Monoclinic Tm4Mn2FeC6 from first principles

The starting structure is that of Ce4Fe3B6 (R-3m), with Ce replaced by Tm, the Fe on one of its sites replaced by Mn, and B replaced by C.

Method
VASP relaxed the atoms and the lattice in PBE, with PBE PAW potentials (C, Mn_pv, Fe_pv, Tm_3), a 520 eV cutoff, Gaussian smearing of 0.1 eV and 5×5×3 k-points along the computed cell's own vectors. The spins are collinear and spin–orbit coupling is left out, so no moment has an orbital part. An atom's moment is the part within a sphere round it, so the atoms' moments needn't add up to the cell's. In a test, such moments on V to Ni lay typically 0.2 to 0.4 μB from measured ordered moments. In a test, a search of spin orders like the one below ended with antiparallel spins for three in four known antiferromagnets, and with parallel ones for seven in eight ferromagnets.

Computing times, on virtual CPUs of a shared Intel Xeon server
Method | k-points | Work | Runs | Total CPU time
PBE (VASP) | 5×5×3 | 1 cell of 26 atoms, relaxed | 33 | 42 h
A total includes any relaxation, mostly from another method's geometry, and further runs for band edges, spin states, other properties or references, whose cells and meshes can differ.

A machine-learned potential finds that the relaxed structure, once disturbed, distorts and gains about 209 meV per atom or more. The 4f electrons of Tm are frozen in the core, as in Tm³⁺, so no computed moment includes theirs. By Hund's rules the free ion has 7 μB, from spin and orbit together, and a crystal's field can lower that. The PBE formation energy is against the pure elements, each relaxed by the same method, and has no fitted corrections. In a test on known compounds, such values lay typically 0.05 eV per atom from measured enthalpies, and over 0.18 in one case of ten.

Structure
The crystal is monoclinic (C2/m). Its 26-atom cell in extended XYZ format, in Å:
26
Lattice="-2.903 -5.0281 0 -0.228 3.4837 -8.6338 6.4428 -3.7197 0.9025" pbc="T T T"
C 5.008 -2.058 -2.586
C 3.258 -3.577 -3.64
C 3.698 -1.302 -4.695
C 1.824 -6.061 -3.64
C 4.286 -3.308 -2.586
C 2.977 -2.552 -4.695
C 0.335 -2.712 -3.037
C 1.488 0.797 -4.091
C -0.975 -1.956 -5.146
C 0.054 -1.687 -4.091
C -0.386 -3.962 -3.037
C -1.696 -3.206 -5.146
Mn 1.666 -4.314 -2.651
Mn 3.416 -5.324 -4.629
Mn -0.104 0.06 -3.102
Mn 1.646 -0.95 -5.081
Fe 0 0 0
Fe 1.77 -4.374 0.451
Tm 0.901 -3.872 -5.268
Tm 4.18 -5.766 -2.012
Tm 4.477 -2.585 -0.215
Tm 3.507 -2.025 -7.065
Tm -0.869 0.501 -5.72
Tm 2.41 -1.392 -2.463
Tm -0.195 -3.239 -0.666
Tm -1.166 -2.679 -7.516

Spin moments in μB, without the 4f electrons of Tm, in the same order of atoms:
PBE: 0.01 0.00 −0.01 0.00 0.01 −0.01 −0.01 0.00 0.01 0.00 −0.01 0.01 2.24 −2.24 −2.24 2.24 −1.98 1.98 −0.08 0.08 −0.03 0.03 0.08 −0.08 0.03 −0.03

Results
Net spin moment of the 26-atom cell, without the 4f electrons of Tm: PBE gives 0.00 μB
Formation energy: PBE gives 0.222 eV/atom
Volume: PBE gives 13.95 Å³ per atom

In PBE the state given has antiparallel spins that cancel, and no gap or one of under 0.1 eV. Its spins started with sizes of 4 μB on Mn and 3 μB on Fe. The cell was doubled to hold this order. The crystal was first relaxed from a start with parallel spins, and two other patterns of signs were then tried at that geometry. The lower lay 18 meV per atom of Fe or Mn below the first state, so it was relaxed in its turn and is the one given. The first had parallel spins, with a net moment of 7.77 μB for this cell. An order that wasn't tried may lie lower. The relaxation kept the symmetry of the atoms and their starting spins. Any distortions of under 0.02 Å were then averaged out. The crystal started in the space group R-3m and ended in C2/m. That change may belong to this one state at 0 K, and need not be seen in a sample.

As the formation energy is positive, the crystal is unstable against its elements in this method.